Relaxed structures: V5Al

In V5Al, every Al atom was replaced by Mg, Zn or Ga. Each began in the structure of V5Al, and the atoms and the lattice relaxed within its symmetry.

V5Al (Cmmm), relaxed in optB88-vdW (VASP):
{"group": "Cmmm", "cell": {"a": 4.331, "b": 12.349, "c": 3.057}, "sites": [["Al", "2c", 0, 0.5, 0.5], ["V", "2a", 0, 0, 0], ["V", "4i", 0, 0.32, 0], ["V", "4j", 0, 0.162, 0.5]]}

V5Al (Cmmm), relaxed in MS-B86bl (VASP):
{"group": "Cmmm", "cell": {"a": 4.309, "b": 12.398, "c": 3.078}, "sites": [["Al", "2c", 0, 0.5, 0.5], ["V", "2a", 0, 0, 0], ["V", "4i", 0, 0.3216, 0], ["V", "4j", 0, 0.162, 0.5]]}

V5Mg (Cmmm), relaxed in r2SCAN (our DFT code):
{"group": "Cmmm", "cell": {"a": 4.536, "b": 12.401, "c": 3.041}, "sites": [["Mg", "2c", 0, 0.5, 0.5], ["V", "2a", 0, 0, 0], ["V", "4i", 0, 0.3136, 0], ["V", "4j", 0, 0.1651, 0.5]]}

V5Mg (Cmmm), relaxed in PBEsol (our DFT code):
{"group": "Cmmm", "cell": {"a": 4.506, "b": 12.335, "c": 3.008}, "sites": [["Mg", "2c", 0, 0.5, 0.5], ["V", "2a", 0, 0, 0], ["V", "4i", 0, 0.3133, 0], ["V", "4j", 0, 0.1648, 0.5]]}

V5Mg (Cmmm), relaxed in r2SCAN+D3(BJ)-ATM (our DFT code):
{"group": "Cmmm", "cell": {"a": 4.514, "b": 12.346, "c": 3.029}, "sites": [["Mg", "2c", 0, 0.5, 0.5], ["V", "2a", 0, 0, 0], ["V", "4i", 0, 0.314, 0], ["V", "4j", 0, 0.1649, 0.5]]}

V5Mg (Cmmm), relaxed in HSE06 (our DFT code):
{"group": "Cmmm", "cell": {"a": 4.538, "b": 12.283, "c": 3.03}, "sites": [["Mg", "2c", 0, 0.5, 0.5], ["V", "2a", 0, 0, 0], ["V", "4i", 0, 0.3117, 0], ["V", "4j", 0, 0.1655, 0.5]]}

V5Zn (Cmmm), relaxed in r2SCAN+D3(BJ)-ATM (our DFT code):
{"group": "Cmmm", "cell": {"a": 4.296, "b": 12.089, "c": 3.041}, "sites": [["V", "2a", 0, 0, 0], ["V", "4i", 0, 0.3228, 0], ["V", "4j", 0, 0.1629, 0.5], ["Zn", "2c", 0, 0.5, 0.5]]}

V5Ga (Cmmm), relaxed in PBEsol (our DFT code):
{"group": "Cmmm", "cell": {"a": 4.207, "b": 12.189, "c": 3.068}, "sites": [["Ga", "2c", 0, 0.5, 0.5], ["V", "2a", 0, 0, 0], ["V", "4i", 0, 0.3231, 0], ["V", "4j", 0, 0.1619, 0.5]]}

V5Ga (Cmmm), relaxed in optB88-vdW (VASP):
{"group": "Cmmm", "cell": {"a": 4.239, "b": 12.282, "c": 3.105}, "sites": [["Ga", "2c", 0, 0.5, 0.5], ["V", "2a", 0, 0, 0], ["V", "4i", 0, 0.3227, 0], ["V", "4j", 0, 0.1617, 0.5]]}

V5Ga (Cmmm), relaxed in MS-B86bl (VASP):
{"group": "Cmmm", "cell": {"a": 4.238, "b": 12.295, "c": 3.113}, "sites": [["Ga", "2c", 0, 0.5, 0.5], ["V", "2a", 0, 0, 0], ["V", "4i", 0, 0.3232, 0], ["V", "4j", 0, 0.1619, 0.5]]}

V5Ga (Cmmm), relaxed in r2SCAN+D3(BJ)-ATM (our DFT code):
{"group": "Cmmm", "cell": {"a": 4.238, "b": 12.213, "c": 3.074}, "sites": [["Ga", "2c", 0, 0.5, 0.5], ["V", "2a", 0, 0, 0], ["V", "4i", 0, 0.3229, 0], ["V", "4j", 0, 0.1617, 0.5]]}

V5Ga (Cmmm), relaxed in LDA (CP2K):
{"group": "Cmmm", "cell": {"a": 4.164, "b": 12.051, "c": 3.042}, "sites": [["Ga", "2c", 0, 0.5, 0.5], ["V", "2a", 0, 0, 0], ["V", "4i", 0, 0.323, 0], ["V", "4j", 0, 0.1616, 0.5]]}

V5Mg (Cmmm), held on the lattice of V5Al, relaxed in r2SCAN (our DFT code):
{"group": "Cmmm", "cell": {"a": 4.32, "b": 12.37, "c": 3.048}, "sites": [["Mg", "2c", 0, 0.5, 0.5], ["V", "2a", 0, 0, 0], ["V", "4i", 0, 0.3166, 0], ["V", "4j", 0, 0.1641, 0.5]]}

V5Mg (Cmmm), held on the lattice of V5Al, relaxed in PBEsol (our DFT code):
{"group": "Cmmm", "cell": {"a": 4.292, "b": 12.278, "c": 3.027}, "sites": [["Mg", "2c", 0, 0.5, 0.5], ["V", "2a", 0, 0, 0], ["V", "4i", 0, 0.3166, 0], ["V", "4j", 0, 0.164, 0.5]]}

V5Mg (Cmmm), held on the lattice of V5Al, relaxed in r2SCAN+D3(BJ)-ATM (our DFT code):
{"group": "Cmmm", "cell": {"a": 4.304, "b": 12.323, "c": 3.037}, "sites": [["Mg", "2c", 0, 0.5, 0.5], ["V", "2a", 0, 0, 0], ["V", "4i", 0, 0.3169, 0], ["V", "4j", 0, 0.164, 0.5]]}

V5Mg (Cmmm), held on the lattice of V5Al, relaxed in HSE06 (our DFT code):
{"group": "Cmmm", "cell": {"a": 4.334, "b": 12.265, "c": 3.029}, "sites": [["Mg", "2c", 0, 0.5, 0.5], ["V", "2a", 0, 0, 0], ["V", "4i", 0, 0.3141, 0], ["V", "4j", 0, 0.1643, 0.5]]}
